Relaxed structures from a DFT study of Sn on Si's site in MoSi2 (P6222)

They can include metastable forms and reference structures, such as a clean host or a free molecule. Learned potentials proposed many of the starting structures, and made any amorphous part.

A periodic cell (Mo24Si47Sn), relaxed in r2SCAN:
72
Lattice="0 -7.9397 -6.5772 0 -7.9397 6.5772 -9.1679 0 -6.5772" pbc="T T T"
Si -8.032 -8.594 -10.967
Mo -8.021 -9.924 -8.778
Si -5.71 -8.593 -8.772
Si -8.047 -7.299 -8.765
Mo -5.719 -5.954 -8.757
Si -7.99 -4.614 -8.754
Sn -9.166 -14.586 -6.576
Si -6.824 -13.173 -6.561
Mo -4.58 -11.9 -6.577
Mo -9.164 -11.844 -6.572
Si -6.867 -10.593 -6.578
Si -4.6 -9.25 -6.585
Mo -2.346 -7.982 -6.57
Mo -6.876 -7.943 -6.574
Si -4.581 -6.656 -6.58
Si -9.158 -6.645 -6.58
Si -6.879 -5.27 -6.576
Mo -4.586 -3.963 -6.572
Si -6.857 -2.671 -6.573
Si -5.708 -15.226 -4.377
Si -5.73 -12.556 -4.368
Si -8.001 -11.255 -4.377
Si -3.423 -11.255 -4.39
Mo -5.732 -9.921 -4.385
Mo -1.15 -9.929 -4.38
Si -8.041 -8.609 -4.406
Si -3.476 -8.6 -4.382
Si -5.717 -7.285 -4.39
Mo -8.017 -5.951 -4.4
Mo -3.444 -5.953 -4.391
Si -5.745 -4.618 -4.382
Si -1.159 -4.622 -4.384
Si -8.005 -3.32 -4.381
Si -3.422 -3.318 -4.386
Mo -5.726 -1.989 -4.385
Mo -7.983 -13.87 -4.318
Si -1.189 -7.325 -4.302
Mo -1.192 -13.873 -2.264
Si -7.993 -7.325 -2.278
Si -3.471 -15.228 -2.204
Si -3.435 -12.558 -2.211
Si -5.756 -11.256 -2.188
Si -1.179 -11.259 -2.2
Mo -8.023 -9.931 -2.2
Mo -3.441 -9.925 -2.198
Si -5.688 -8.599 -2.193
Si -1.123 -8.61 -2.169
Si -3.461 -7.287 -2.189
Mo -5.726 -5.954 -2.195
Mo -1.155 -5.952 -2.183
Si -8.004 -4.623 -2.193
Si -3.419 -4.62 -2.197
Si -5.757 -3.317 -2.196
Si -1.174 -3.321 -2.199
Mo -3.447 -1.993 -2.203
Si -2.357 -13.17 -0.019
Si -2.283 -10.593 -0.002
Si -4.58 -9.249 0.002
Si -0.006 -9.243 -0.002
Mo -6.817 -7.976 -0.001
Mo -2.285 -7.943 0.003
Si -4.567 -6.654 -0.001
Si -2.303 -5.268 -0.005
Mo -0.001 -3.975 0.004
Si -2.294 -2.671 -0.008
Si -0.009 -1.398 -0.001
Mo -1.152 -9.919 2.194
Si -3.454 -8.591 2.193
Si -1.132 -7.296 2.184
Mo -3.453 -5.951 2.171
Si -1.175 -4.613 2.177
Si -1.131 -8.594 4.387

A periodic cell (Mo24Si47Sn, charge -2), relaxed in r2SCAN:
72
Lattice="0 -7.9397 -6.5772 0 -7.9397 6.5772 -9.1679 0 -6.5772" pbc="T T T"
Si -8.021 -8.594 -10.986
Mo -7.997 -9.917 -8.792
Si -5.694 -8.591 -8.782
Si -8.036 -7.3 -8.782
Mo -5.714 -5.949 -8.774
Si -7.985 -4.615 -8.762
Si -6.827 -13.18 -6.573
Mo -9.165 -11.842 -6.581
Si -6.867 -10.596 -6.59
Si -4.607 -9.252 -6.589
Mo -6.882 -7.966 -6.584
Si -9.147 -6.658 -6.591
Si -4.571 -6.676 -6.588
Si -6.862 -5.276 -6.595
Mo -9.163 -3.974 -6.58
Si -6.847 -2.664 -6.589
Mo -2.403 -7.999 -6.51
Si -5.699 -15.224 -4.388
Si -5.728 -12.561 -4.377
Si -8.001 -11.265 -4.391
Si -3.416 -11.257 -4.399
Mo -5.726 -9.94 -4.391
Mo -1.119 -9.941 -4.376
Si -8.035 -8.618 -4.417
Si -3.48 -8.617 -4.379
Si -5.716 -7.29 -4.401
Mo -7.973 -5.961 -4.441
Mo -3.448 -5.954 -4.388
Si -5.73 -4.624 -4.396
Si -1.173 -4.626 -4.401
Si -7.982 -3.327 -4.39
Si -3.415 -3.322 -4.395
Mo -5.707 -1.988 -4.4
Mo -7.992 -13.866 -4.325
Si -1.186 -7.336 -4.307
Mo -1.175 -13.809 -2.335
Si -7.99 -7.321 -2.298
Si -3.423 -15.201 -2.172
Si -3.401 -12.553 -2.231
Si -5.748 -11.264 -2.196
Si -1.177 -11.261 -2.216
Mo -8.016 -9.938 -2.221
Mo -3.442 -9.923 -2.209
Si -5.691 -8.61 -2.204
Si -1.109 -8.614 -2.179
Si -3.458 -7.29 -2.198
Mo -5.723 -5.953 -2.197
Mo -1.154 -5.959 -2.187
Si -8.001 -4.626 -2.212
Si -3.411 -4.617 -2.202
Si -5.751 -3.314 -2.207
Si -1.165 -3.317 -2.207
Mo -3.442 -1.978 -2.211
Si -2.37 -13.221 -0.067
Sn -0.018 -14.597 -0.03
Mo -4.579 -11.916 -0.004
Si -2.276 -10.607 -0.018
Si -4.568 -9.249 -0.009
Si -0.002 -9.243 -0.008
Mo -6.797 -7.974 -0.008
Mo -2.272 -7.942 -0.006
Si -4.562 -6.661 -0.011
Si -2.296 -5.263 -0.011
Mo -4.573 -3.964 -0.005
Si -2.291 -2.668 -0.007
Si -0.01 -1.405 -0.011
Mo -1.156 -9.923 2.174
Si -3.446 -8.58 2.191
Si -1.117 -7.296 2.175
Mo -3.453 -5.949 2.153
Si -1.145 -4.602 2.153
Si -1.124 -8.589 4.397

A periodic cell (Mo24Si47Sn, charge -1, atomic moments summing to 0.8 μB), relaxed in r2SCAN:
72
Lattice="0 -7.9397 -6.5772 0 -7.9397 6.5772 -9.1679 0 -6.5772" pbc="T T T"
Si -8.029 -8.593 -10.971
Mo -8.014 -9.921 -8.779
Si -5.707 -8.591 -8.773
Si -8.047 -7.298 -8.768
Mo -5.721 -5.952 -8.759
Si -7.992 -4.612 -8.751
Si -6.825 -13.178 -6.561
Mo -4.58 -11.899 -6.574
Mo -9.167 -11.839 -6.57
Si -6.87 -10.594 -6.577
Si -4.606 -9.249 -6.583
Mo -6.88 -7.953 -6.574
Mo -2.375 -7.985 -6.554
Si -4.579 -6.662 -6.58
Si -9.157 -6.65 -6.579
Si -6.875 -5.271 -6.579
Mo -4.584 -3.968 -6.571
Si -6.854 -2.665 -6.577
Si -5.71 -15.223 -4.38
Si -5.735 -12.557 -4.367
Si -8.004 -11.258 -4.377
Si -3.422 -11.256 -4.389
Mo -5.731 -9.927 -4.382
Mo -1.141 -9.934 -4.374
Si -8.041 -8.611 -4.405
Si -3.478 -8.606 -4.38
Si -5.718 -7.287 -4.39
Mo -8.001 -5.953 -4.413
Mo -3.448 -5.952 -4.389
Si -5.742 -4.617 -4.383
Si -1.167 -4.621 -4.384
Si -7.999 -3.322 -4.379
Si -3.42 -3.319 -4.386
Mo -5.721 -1.986 -4.388
Mo -7.991 -13.864 -4.312
Si -1.19 -7.329 -4.302
Mo -1.187 -13.85 -2.283
Si -7.993 -7.323 -2.282
Si -3.461 -15.219 -2.192
Si -3.425 -12.556 -2.213
Si -5.756 -11.259 -2.188
Si -1.179 -11.26 -2.2
Mo -8.023 -9.936 -2.207
Mo -3.444 -9.925 -2.2
Si -5.69 -8.605 -2.193
Si -1.121 -8.611 -2.169
Si -3.462 -7.287 -2.189
Mo -5.726 -5.95 -2.191
Mo -1.159 -5.955 -2.18
Si -8.007 -4.625 -2.194
Si -3.419 -4.618 -2.194
Si -5.757 -3.314 -2.196
Si -1.174 -3.319 -2.198
Mo -3.449 -1.986 -2.203
Sn -0.004 -14.591 -0.005
Si -2.361 -13.185 -0.029
Si -2.282 -10.595 -0.005
Si -4.577 -9.248 0.001
Si -0.007 -9.241 0.001
Mo -6.803 -7.977 -0.001
Mo -2.281 -7.941 0.004
Si -4.569 -6.659 -0.002
Si -2.304 -5.264 -0.003
Mo -0.002 -3.974 0.007
Si -2.297 -2.666 -0.004
Si -0.01 -1.402 -0.001
Mo -1.158 -9.92 2.189
Si -3.454 -8.586 2.194
Si -1.129 -7.295 2.186
Mo -3.458 -5.95 2.17
Si -1.167 -4.608 2.174
Si -1.129 -8.591 4.394

A periodic cell (Mo54Si107Sn), relaxed in r2SCAN:
162
Lattice="0 0 13.1544 13.7519 0 0 6.876 11.9095 0" pbc="T T T"
Si 4.595 1.288 0.005
Sn 13.752 1.292 0.001
Si 2.351 2.707 0.021
Si 6.876 2.668 0.001
Mo 4.592 3.973 0.003
Mo 13.753 4.034 0
Si 6.876 5.267 0
Si 16.046 5.288 0.004
Si 4.584 6.637 0.001
Si 9.168 6.637 0.001
Si 13.752 6.643 0.001
Mo 6.876 7.93 -0.001
Mo 16.043 7.938 0.001
Si 9.182 9.234 0.001
Si 13.752 9.236 0.001
Si 18.322 9.233 0
Si 6.876 10.507 0
Si 11.473 10.596 0.005
Mo 13.752 11.905 -0.001
Mo 18.276 11.865 0.001
Si 3.469 0.648 2.207
Si 8.039 0.649 2.193
Mo 5.736 1.984 2.195
Mo 10.309 1.986 2.191
Si 3.437 3.327 2.215
Si 8.003 3.319 2.193
Si 12.588 3.32 2.194
Si 5.756 4.619 2.196
Si 10.334 4.621 2.193
Si 14.925 4.629 2.202
Mo 3.443 5.958 2.198
Mo 8.023 5.953 2.194
Mo 12.603 5.96 2.202
Si 5.711 7.284 2.195
Si 10.297 7.289 2.196
Si 14.876 7.291 2.197
Si 8.045 8.586 2.198
Si 12.624 8.587 2.197
Si 17.209 8.583 2.198
Mo 5.73 9.912 2.206
Mo 10.322 9.917 2.203
Mo 14.894 9.92 2.197
Si 17.147 11.246 2.196
Si 8.009 11.253 2.192
Si 12.591 11.256 2.197
Si 12.568 0.609 2.276
Mo 1.189 2.007 2.263
Si 1.128 0.64 4.394
Si 5.712 0.65 4.389
Si 10.29 0.647 4.388
Mo 3.457 1.989 4.402
Mo 8.021 1.983 4.384
Mo 12.599 1.984 4.395
Si 5.75 3.318 4.39
Si 10.332 3.32 4.383
Si 14.932 3.333 4.403
Si 3.424 4.626 4.395
Si 8.001 4.619 4.385
Si 12.586 4.618 4.385
Mo 5.732 5.953 4.386
Mo 10.312 5.954 4.384
Mo 14.9 5.958 4.391
Si 8.043 7.286 4.387
Si 12.627 7.29 4.387
Si 17.21 7.289 4.389
Si 5.708 8.58 4.388
Si 10.294 8.585 4.387
Si 14.877 8.588 4.388
Mo 8.022 9.92 4.389
Mo 12.607 9.924 4.389
Mo 17.187 9.921 4.389
Si 19.502 11.239 4.411
Si 10.338 11.258 4.389
Si 14.914 11.257 4.387
Si 4.589 1.296 6.581
Si 9.163 1.296 6.575
Si 13.752 1.298 6.578
Si 2.297 2.67 6.581
Si 6.876 2.669 6.578
Si 11.455 2.67 6.574
Mo 4.586 3.971 6.582
Mo 9.165 3.971 6.571
Mo 13.752 3.972 6.577
Si 6.876 5.268 6.578
Si 11.459 5.271 6.572
Si 16.045 5.271 6.584
Si 4.585 6.634 6.58
Si 9.167 6.635 6.576
Si 13.752 6.639 6.578
Mo 6.876 7.935 6.576
Mo 11.459 7.937 6.575
Mo 16.045 7.937 6.578
Si 9.17 9.235 6.575
Si 13.752 9.238 6.578
Si 18.334 9.235 6.58
Si 6.876 10.599 6.578
Si 11.462 10.607 6.578
Si 16.042 10.607 6.578
Mo 9.169 11.904 6.576
Mo 13.752 11.907 6.576
Mo 18.335 11.904 6.577
Si 8.002 11.239 8.744
Si 3.461 0.647 8.767
Si 8.039 0.65 8.766
Si 12.624 0.64 8.761
Mo 1.153 1.985 8.761
Mo 5.731 1.983 8.771
Mo 10.294 1.989 8.754
Si 3.421 3.32 8.772
Si 8.002 3.318 8.765
Si 12.573 3.332 8.752
Si 5.751 4.619 8.77
Si 10.328 4.626 8.761
Si 14.917 4.618 8.771
Mo 3.44 5.953 8.772
Mo 8.02 5.953 8.77
Mo 12.604 5.958 8.766
Si 5.709 7.286 8.768
Si 10.295 7.289 8.766
Si 14.878 7.29 8.768
Si 8.043 8.58 8.767
Si 12.626 8.588 8.767
Si 17.209 8.585 8.768
Mo 5.73 9.92 8.767
Mo 10.317 9.922 8.768
Mo 14.896 9.923 8.767
Si 12.59 11.257 8.768
Si 17.166 11.257 8.766
Si 1.183 0.61 10.879
Si 10.283 0.648 10.947
Mo 12.565 2.006 10.895
Si 10.315 3.327 10.94
Si 5.713 0.649 10.962
Mo 3.443 1.986 10.965
Mo 8.016 1.984 10.961
Si 5.749 3.319 10.961
Si 14.916 3.32 10.961
Si 3.418 4.62 10.962
Si 7.996 4.619 10.958
Si 12.579 4.628 10.953
Mo 5.729 5.953 10.962
Mo 10.308 5.959 10.958
Mo 14.901 5.96 10.954
Si 8.042 7.285 10.96
Si 12.628 7.291 10.958
Si 17.207 7.289 10.959
Si 5.706 8.585 10.957
Si 10.295 8.584 10.957
Si 14.879 8.587 10.958
Mo 8.022 9.912 10.95
Mo 12.609 9.92 10.959
Mo 17.181 9.917 10.953
Si 10.357 11.247 10.959
Si 14.913 11.257 10.958
Si 19.495 11.253 10.963
Si 11.402 2.707 13.135
Si 9.157 1.288 13.15
Mo 9.161 3.973 13.151
Si 11.458 5.288 13.151
Mo 11.461 7.938 13.152
Si 16.03 10.596 13.15
Mo 9.227 11.867 13.152

A periodic cell (Mo24Si47Sn), relaxed in HSE06:
72
Lattice="0 -7.9397 -6.5772 0 -7.9397 6.5772 -9.1679 0 -6.5772" pbc="T T T"
Si -8.032 -8.594 -10.967
Mo -8.021 -9.924 -8.778
Si -5.71 -8.593 -8.772
Si -8.047 -7.299 -8.765
Mo -5.719 -5.954 -8.757
Si -7.99 -4.614 -8.754
Sn -9.166 -14.586 -6.576
Si -6.824 -13.173 -6.561
Mo -4.58 -11.9 -6.577
Mo -9.164 -11.844 -6.572
Si -6.867 -10.593 -6.578
Si -4.6 -9.25 -6.585
Mo -2.346 -7.982 -6.57
Mo -6.876 -7.943 -6.574
Si -4.581 -6.656 -6.58
Si -9.158 -6.645 -6.58
Si -6.879 -5.27 -6.576
Mo -4.586 -3.963 -6.572
Si -6.857 -2.671 -6.573
Si -5.708 -15.226 -4.377
Si -5.73 -12.556 -4.368
Si -8.001 -11.255 -4.377
Si -3.423 -11.255 -4.39
Mo -5.732 -9.921 -4.385
Mo -1.15 -9.929 -4.38
Si -8.041 -8.609 -4.406
Si -3.476 -8.6 -4.382
Si -5.717 -7.285 -4.39
Mo -8.017 -5.951 -4.4
Mo -3.444 -5.953 -4.391
Si -5.745 -4.618 -4.382
Si -1.159 -4.622 -4.384
Si -8.005 -3.32 -4.381
Si -3.422 -3.318 -4.386
Mo -5.726 -1.989 -4.385
Mo -7.983 -13.87 -4.318
Si -1.189 -7.325 -4.302
Mo -1.192 -13.873 -2.264
Si -7.993 -7.325 -2.278
Si -3.471 -15.228 -2.204
Si -3.435 -12.558 -2.211
Si -5.756 -11.256 -2.188
Si -1.179 -11.259 -2.2
Mo -8.023 -9.931 -2.2
Mo -3.441 -9.925 -2.198
Si -5.688 -8.599 -2.193
Si -1.123 -8.61 -2.169
Si -3.461 -7.287 -2.189
Mo -5.726 -5.954 -2.195
Mo -1.155 -5.952 -2.183
Si -8.004 -4.623 -2.193
Si -3.419 -4.62 -2.197
Si -5.757 -3.317 -2.196
Si -1.174 -3.321 -2.199
Mo -3.447 -1.993 -2.203
Si -2.357 -13.17 -0.019
Si -2.283 -10.593 -0.002
Si -4.58 -9.249 0.002
Si -0.006 -9.243 -0.002
Mo -6.817 -7.976 -0.001
Mo -2.285 -7.943 0.003
Si -4.567 -6.654 -0.001
Si -2.303 -5.268 -0.005
Mo -0.001 -3.975 0.004
Si -2.294 -2.671 -0.008
Si -0.009 -1.398 -0.001
Mo -1.152 -9.919 2.194
Si -3.454 -8.591 2.193
Si -1.132 -7.296 2.184
Mo -3.453 -5.951 2.171
Si -1.175 -4.613 2.177
Si -1.131 -8.594 4.387

A periodic cell (Mo24Si47Sn, charge -1, net moment 1 μB), relaxed in HSE06:
72
Lattice="0 -7.9397 -6.5772 0 -7.9397 6.5772 -9.1679 0 -6.5772" pbc="T T T"
Si -8.027 -8.598 -10.971
Mo -8.012 -9.918 -8.779
Si -5.705 -8.591 -8.771
Si -8.045 -7.297 -8.769
Mo -5.717 -5.95 -8.759
Si -7.99 -4.612 -8.754
Si -6.829 -13.177 -6.567
Mo -4.583 -11.9 -6.574
Si -6.873 -10.592 -6.578
Si -4.608 -9.252 -6.581
Mo -6.886 -7.954 -6.576
Si -4.58 -6.664 -6.58
Si -9.158 -6.649 -6.58
Si -6.873 -5.271 -6.581
Mo -4.585 -3.967 -6.572
Si -6.856 -2.662 -6.575
Mo -2.392 -7.996 -6.536
Si -5.707 -15.224 -4.377
Si -5.733 -12.559 -4.368
Si -8.004 -11.259 -4.379
Si -3.422 -11.256 -4.388
Mo -5.731 -9.931 -4.38
Mo -1.134 -9.936 -4.366
Si -8.039 -8.612 -4.404
Si -3.478 -8.61 -4.377
Si -5.718 -7.288 -4.391
Mo -7.99 -5.957 -4.419
Mo -3.447 -5.952 -4.385
Si -5.739 -4.619 -4.385
Si -1.168 -4.621 -4.386
Si -7.997 -3.323 -4.38
Si -3.42 -3.318 -4.385
Mo -5.718 -1.989 -4.385
Mo -7.992 -13.87 -4.32
Si -1.19 -7.329 -4.305
Mo -1.186 -13.828 -2.301
Si -7.998 -7.319 -2.283
Si -3.452 -15.217 -2.184
Si -3.422 -12.555 -2.214
Si -5.754 -11.258 -2.187
Si -1.179 -11.258 -2.2
Mo -8.021 -9.933 -2.207
Mo -3.444 -9.921 -2.197
Si -5.692 -8.603 -2.192
Si -1.12 -8.61 -2.169
Si -3.461 -7.286 -2.189
Mo -5.726 -5.951 -2.192
Mo -1.157 -5.955 -2.183
Si -8.007 -4.622 -2.198
Si -3.42 -4.616 -2.193
Si -5.756 -3.315 -2.196
Si -1.172 -3.316 -2.196
Mo -3.45 -1.987 -2.203
Sn -0.014 -14.591 -0.014
Si -2.361 -13.194 -0.035
Mo 0.001 -11.844 0.008
Si -2.282 -10.597 -0.003
Si -4.578 -9.249 0.003
Si -0.007 -9.245 0.002
Mo -6.813 -7.973 0
Mo -2.283 -7.943 0.005
Si -4.572 -6.658 -0.001
Si -2.303 -5.265 -0.004
Mo -0.002 -3.971 0.006
Si -2.3 -2.666 -0.002
Si -0.013 -1.401 -0.001
Mo -1.155 -9.918 2.194
Si -3.452 -8.586 2.198
Si -1.129 -7.292 2.187
Mo -3.46 -5.95 2.167
Si -1.163 -4.608 2.171
Si -1.131 -8.586 4.401

A periodic cell (Mo24Si47Sn, charge -2), relaxed in HSE06:
72
Lattice="0 -7.9397 -6.5772 0 -7.9397 6.5772 -9.1679 0 -6.5772" pbc="T T T"
Si -8.021 -8.6 -10.983
Mo -7.993 -9.918 -8.79
Si -5.684 -8.59 -8.777
Si -8.033 -7.302 -8.784
Mo -5.71 -5.951 -8.772
Si -7.981 -4.618 -8.768
Si -6.837 -13.181 -6.582
Si -6.87 -10.593 -6.591
Si -4.609 -9.253 -6.579
Mo -6.883 -7.966 -6.59
Si -9.148 -6.658 -6.594
Si -4.559 -6.684 -6.583
Si -6.853 -5.28 -6.598
Mo -9.16 -3.97 -6.588
Si -6.847 -2.665 -6.583
Mo -2.416 -8.018 -6.448
Si -5.693 -15.225 -4.383
Si -5.724 -12.565 -4.38
Si -8.003 -11.265 -4.393
Si -3.422 -11.254 -4.4
Mo -5.737 -9.94 -4.385
Mo -1.113 -9.941 -4.37
Si -8.031 -8.619 -4.41
Si -3.489 -8.623 -4.369
Si -5.725 -7.285 -4.4
Mo -7.963 -5.967 -4.446
Mo -3.455 -5.95 -4.37
Si -5.727 -4.626 -4.398
Si -1.176 -4.629 -4.409
Si -7.986 -3.326 -4.39
Si -3.418 -3.32 -4.394
Mo -5.707 -1.989 -4.399
Mo -7.988 -13.876 -4.341
Si -1.183 -7.332 -4.307
Mo -1.161 -13.781 -2.389
Si -7.994 -7.319 -2.305
Si -3.389 -12.562 -2.237
Si -5.74 -11.267 -2.195
Si -1.175 -11.257 -2.22
Mo -8.016 -9.932 -2.211
Mo -3.444 -9.92 -2.205
Si -5.691 -8.606 -2.199
Si -1.11 -8.614 -2.18
Si -3.459 -7.289 -2.198
Mo -5.729 -5.955 -2.193
Mo -1.149 -5.954 -2.189
Si -7.999 -4.619 -2.217
Si -3.414 -4.612 -2.2
Si -5.75 -3.313 -2.209
Si -1.165 -3.315 -2.206
Mo -3.438 -1.974 -2.209
Si -3.388 -15.191 -2.142
Sn -0.039 -14.594 -0.052
Si -2.368 -13.251 -0.088
Mo -4.577 -11.915 -0.009
Mo 0.001 -11.845 -0.002
Si -2.276 -10.612 -0.017
Si -4.57 -9.254 -0.003
Si 0 -9.249 -0.008
Mo -6.82 -7.979 -0.008
Mo -2.277 -7.948 -0.012
Si -4.572 -6.66 -0.013
Si -2.295 -5.264 -0.014
Mo -4.579 -3.961 -0.013
Si -2.296 -2.667 -0.004
Si -0.012 -1.402 -0.007
Mo -3.457 -5.945 2.138
Si -1.145 -4.591 2.145
Mo -1.152 -9.921 2.184
Si -3.442 -8.576 2.199
Si -1.116 -7.292 2.166
Si -1.131 -8.582 4.408

A periodic cell (Mo24Si47Sn), relaxed in DD-RSH-CAM:
72
Lattice="0 -7.9397 -6.5772 0 -7.9397 6.5772 -9.1679 0 -6.5772" pbc="T T T"
Si -8.032 -8.594 -10.967
Mo -8.021 -9.924 -8.778
Si -5.71 -8.593 -8.772
Si -8.047 -7.299 -8.765
Mo -5.719 -5.954 -8.757
Si -7.99 -4.614 -8.754
Sn -9.166 -14.586 -6.576
Si -6.824 -13.173 -6.561
Mo -4.58 -11.9 -6.577
Mo -9.164 -11.844 -6.572
Si -6.867 -10.593 -6.578
Si -4.6 -9.25 -6.585
Mo -2.346 -7.982 -6.57
Mo -6.876 -7.943 -6.574
Si -4.581 -6.656 -6.58
Si -9.158 -6.645 -6.58
Si -6.879 -5.27 -6.576
Mo -4.586 -3.963 -6.572
Si -6.857 -2.671 -6.573
Si -5.708 -15.226 -4.377
Si -5.73 -12.556 -4.368
Si -8.001 -11.255 -4.377
Si -3.423 -11.255 -4.39
Mo -5.732 -9.921 -4.385
Mo -1.15 -9.929 -4.38
Si -8.041 -8.609 -4.406
Si -3.476 -8.6 -4.382
Si -5.717 -7.285 -4.39
Mo -8.017 -5.951 -4.4
Mo -3.444 -5.953 -4.391
Si -5.745 -4.618 -4.382
Si -1.159 -4.622 -4.384
Si -8.005 -3.32 -4.381
Si -3.422 -3.318 -4.386
Mo -5.726 -1.989 -4.385
Mo -7.983 -13.87 -4.318
Si -1.189 -7.325 -4.302
Mo -1.192 -13.873 -2.264
Si -7.993 -7.325 -2.278
Si -3.471 -15.228 -2.204
Si -3.435 -12.558 -2.211
Si -5.756 -11.256 -2.188
Si -1.179 -11.259 -2.2
Mo -8.023 -9.931 -2.2
Mo -3.441 -9.925 -2.198
Si -5.688 -8.599 -2.193
Si -1.123 -8.61 -2.169
Si -3.461 -7.287 -2.189
Mo -5.726 -5.954 -2.195
Mo -1.155 -5.952 -2.183
Si -8.004 -4.623 -2.193
Si -3.419 -4.62 -2.197
Si -5.757 -3.317 -2.196
Si -1.174 -3.321 -2.199
Mo -3.447 -1.993 -2.203
Si -2.357 -13.17 -0.019
Si -2.283 -10.593 -0.002
Si -4.58 -9.249 0.002
Si -0.006 -9.243 -0.002
Mo -6.817 -7.976 -0.001
Mo -2.285 -7.943 0.003
Si -4.567 -6.654 -0.001
Si -2.303 -5.268 -0.005
Mo -0.001 -3.975 0.004
Si -2.294 -2.671 -0.008
Si -0.009 -1.398 -0.001
Mo -1.152 -9.919 2.194
Si -3.454 -8.591 2.193
Si -1.132 -7.296 2.184
Mo -3.453 -5.951 2.171
Si -1.175 -4.613 2.177
Si -1.131 -8.594 4.387

A periodic cell (Mo24Si47Sn, charge -1, net moment 1 μB), relaxed in DD-RSH-CAM:
72
Lattice="0 -7.9397 -6.5772 0 -7.9397 6.5772 -9.1679 0 -6.5772" pbc="T T T"
Si -8.026 -8.596 -10.971
Mo -8.012 -9.918 -8.78
Si -5.707 -8.591 -8.772
Si -8.044 -7.296 -8.768
Mo -5.718 -5.95 -8.759
Si -7.992 -4.612 -8.752
Si -6.827 -13.179 -6.564
Mo -4.582 -11.899 -6.573
Si -6.872 -10.591 -6.578
Si -4.607 -9.253 -6.583
Mo -6.884 -7.954 -6.574
Si -4.581 -6.661 -6.581
Si -9.157 -6.648 -6.58
Si -6.874 -5.273 -6.581
Mo -4.585 -3.967 -6.57
Si -6.855 -2.662 -6.577
Mo -2.389 -7.99 -6.543
Si -5.71 -15.222 -4.378
Si -5.732 -12.559 -4.367
Si -8.005 -11.257 -4.378
Si -3.423 -11.255 -4.388
Mo -5.731 -9.93 -4.382
Mo -1.138 -9.936 -4.369
Si -8.039 -8.613 -4.404
Si -3.478 -8.609 -4.378
Si -5.719 -7.287 -4.39
Mo -7.994 -5.955 -4.417
Mo -3.448 -5.953 -4.387
Si -5.739 -4.619 -4.384
Si -1.167 -4.623 -4.386
Si -7.998 -3.321 -4.379
Si -3.421 -3.318 -4.385
Mo -5.718 -1.988 -4.386
Mo -7.99 -13.864 -4.312
Si -1.192 -7.328 -4.303
Mo -1.189 -13.835 -2.296
Si -7.993 -7.32 -2.283
Si -3.455 -15.217 -2.188
Si -3.425 -12.555 -2.214
Si -5.753 -11.258 -2.187
Si -1.177 -11.258 -2.2
Mo -8.021 -9.936 -2.208
Mo -3.443 -9.923 -2.199
Si -5.691 -8.605 -2.193
Si -1.121 -8.611 -2.169
Si -3.46 -7.286 -2.189
Mo -5.726 -5.95 -2.192
Mo -1.159 -5.956 -2.181
Si -8.008 -4.624 -2.196
Si -3.421 -4.618 -2.193
Si -5.755 -3.314 -2.196
Si -1.172 -3.317 -2.197
Mo -3.449 -1.987 -2.204
Sn -0.009 -14.59 -0.01
Si -2.362 -13.191 -0.033
Mo 0 -11.841 0.008
Si -2.282 -10.594 -0.004
Si -4.576 -9.25 0.002
Si -0.007 -9.245 0.001
Mo -6.803 -7.976 0
Mo -2.282 -7.941 0.006
Si -4.57 -6.657 -0.002
Si -2.304 -5.266 -0.004
Mo -0.002 -3.973 0.007
Si -2.299 -2.664 -0.003
Si -0.011 -1.404 -0.001
Mo -1.158 -9.919 2.191
Si -3.452 -8.587 2.197
Si -1.13 -7.292 2.187
Mo -3.459 -5.95 2.168
Si -1.164 -4.608 2.172
Si -1.131 -8.59 4.398

A periodic cell (Mo24Si47Sn, charge -2), relaxed in DD-RSH-CAM:
72
Lattice="0 -7.9397 -6.5772 0 -7.9397 6.5772 -9.1679 0 -6.5772" pbc="T T T"
Si -8.018 -8.596 -10.987
Mo -7.997 -9.916 -8.793
Si -5.693 -8.592 -8.781
Si -8.034 -7.299 -8.783
Mo -5.713 -5.949 -8.774
Si -7.985 -4.616 -8.762
Si -6.828 -13.184 -6.576
Mo -9.165 -11.84 -6.579
Si -6.87 -10.594 -6.59
Si -4.61 -9.255 -6.586
Mo -6.885 -7.967 -6.583
Si -9.148 -6.655 -6.591
Si -4.57 -6.676 -6.587
Si -6.86 -5.279 -6.596
Mo -9.162 -3.971 -6.581
Si -6.846 -2.662 -6.588
Mo -2.42 -8.008 -6.495
Si -5.698 -15.224 -4.387
Si -5.725 -12.563 -4.378
Si -8.002 -11.264 -4.391
Si -3.418 -11.256 -4.399
Mo -5.728 -9.941 -4.389
Mo -1.116 -9.941 -4.373
Si -8.032 -8.62 -4.412
Si -3.481 -8.62 -4.377
Si -5.719 -7.289 -4.4
Mo -7.966 -5.964 -4.443
Mo -3.451 -5.953 -4.384
Si -5.728 -4.624 -4.396
Si -1.172 -4.627 -4.404
Si -7.984 -3.326 -4.39
Si -3.416 -3.321 -4.394
Mo -5.704 -1.989 -4.399
Mo -7.991 -13.867 -4.327
Si -1.187 -7.334 -4.31
Mo -1.179 -13.794 -2.36
Si -7.989 -7.319 -2.301
Si -3.416 -15.199 -2.165
Si -3.401 -12.555 -2.232
Si -5.745 -11.264 -2.195
Si -1.175 -11.259 -2.216
Mo -8.014 -9.938 -2.22
Mo -3.442 -9.922 -2.208
Si -5.69 -8.611 -2.201
Si -1.111 -8.614 -2.179
Si -3.456 -7.288 -2.198
Mo -5.724 -5.952 -2.199
Mo -1.152 -5.959 -2.19
Si -8.003 -4.626 -2.213
Si -3.413 -4.616 -2.201
Si -5.75 -3.314 -2.207
Si -1.164 -3.315 -2.206
Mo -3.443 -1.977 -2.21
Si -2.368 -13.231 -0.073
Sn -0.022 -14.594 -0.039
Mo -4.577 -11.917 -0.003
Si -2.275 -10.607 -0.017
Si -4.567 -9.253 -0.007
Si -0.002 -9.246 -0.007
Mo -6.795 -7.979 -0.007
Mo -2.274 -7.943 -0.005
Si -4.566 -6.659 -0.012
Si -2.296 -5.265 -0.012
Mo -4.576 -3.962 -0.006
Si -2.293 -2.666 -0.006
Si -0.01 -1.407 -0.011
Mo -1.154 -9.921 2.178
Si -3.442 -8.581 2.194
Si -1.117 -7.294 2.173
Mo -3.452 -5.95 2.151
Si -1.142 -4.599 2.15
Si -1.128 -8.586 4.401
